Magnetic moments of Rb3MnF5 (P4/mbm)

The starting structure is that of Cs3PdF5 (P4/mbm), with Pd replaced by Mn, and Cs replaced by Rb.

VASP relaxed the atoms and the lattice in PBE+U, with PBE PAW potentials (F, Mn_pv, Rb_sv), a 520 eV cutoff, Gaussian smearing of 0.05 eV, U = 3.9 eV on Mn d and 3×3×4 k-points along the computed cell's own vectors. r2SCAN was run once at that geometry, with no U, from the same starting spins. The spins are collinear and spin–orbit coupling is left out, so no moment has an orbital part. An atom's moment is the part within a sphere round it, so the atoms' moments needn't add up to the cell's. In a test, such moments on V to Ni lay typically 0.2 to 0.4 μB from measured ordered moments. In a test, a search of spin orders like the one below ended with antiparallel spins for three in four known antiferromagnets, and with parallel ones for seven in eight ferromagnets.

Computing times, on virtual CPUs of a shared server
Method | k-points | Work | Runs | Total CPU time
PBE+U (VASP) | 3×3×4 | 1 cell of 18 atoms, relaxed | 3 | 42 min
r2SCAN (VASP) | 3×3×4 | 1 cell of 18 atoms, fixed geometry | 1 | 34 min
A total includes any relaxation, mostly from another method's geometry, and further runs for band edges, spin states, other properties or references, whose cells and meshes can differ.

A machine-learned potential finds that the relaxed structure, once disturbed, distorts and gains about 55 meV per atom or more. The PBE+U formation energy is against the pure elements, each relaxed by the same method but with no U on Mn. It includes the fitted corrections of Wang et al. (2021) that the Materials Project uses: −0.462 eV for each F and −1.668 eV for each Mn. In a test on known compounds, such values lay typically 0.05 eV per atom from measured enthalpies, and over 0.18 in one case of ten. It doesn't show whether the crystal is stable against other compounds.

The crystal is tetragonal (P4/mbm). Its 18-atom cell in extended XYZ format, in Å:
18
Lattice="7.5151 0 0 0 7.5151 0 0 0 6.7614" pbc="T T T"
F 0 0 3.381
F 3.758 3.758 3.381
F 1.034 4.791 1.394
F 6.482 2.724 5.367
F 6.482 2.724 1.394
F 4.791 6.482 1.394
F 4.791 6.482 5.367
F 1.034 4.791 5.367
F 2.724 1.034 5.367
F 2.724 1.034 1.394
Mn 3.758 0 0
Mn 0 3.758 0
Rb 5.08 1.323 3.381
Rb 2.435 6.193 3.381
Rb 1.323 2.435 3.381
Rb 6.193 5.08 3.381
Rb 0 0 0
Rb 3.758 3.758 0

Spin moments in μB, in the same order of atoms:
PBE+U: 0.00 0.00 0.03 0.03 0.03 0.03 0.03 0.03 0.03 0.03 4.61 4.61 0.00 0.00 0.00 0.00 0.00 0.00
r2SCAN: 0.00 0.00 0.04 0.04 0.04 0.04 0.04 0.04 0.04 0.04 4.52 4.52 0.00 0.00 0.00 0.00 0.00 0.00

Net spin moment of the 18-atom cell: PBE+U gives 10.00 μB, r2SCAN gives 9.99 μB
Formation energy: PBE+U gives −2.844 eV/atom
Volume: PBE+U gives 21.21 Å³ per atom

In PBE+U the state given has parallel spins, and a gap at the computed k-points. Its spins started with sizes of 5 μB on Mn. The crystal was first relaxed from a start with parallel spins, and one other pattern of signs was then tried at that geometry. The first state is the one given. The other had antiparallel spins that cancel, and lay within 1 meV per atom of Mn of it, above or below. So small a difference leaves the true order open. The relaxation kept the symmetry of the atoms and their starting spins. Any distortions of under 0.02 Å were then averaged out.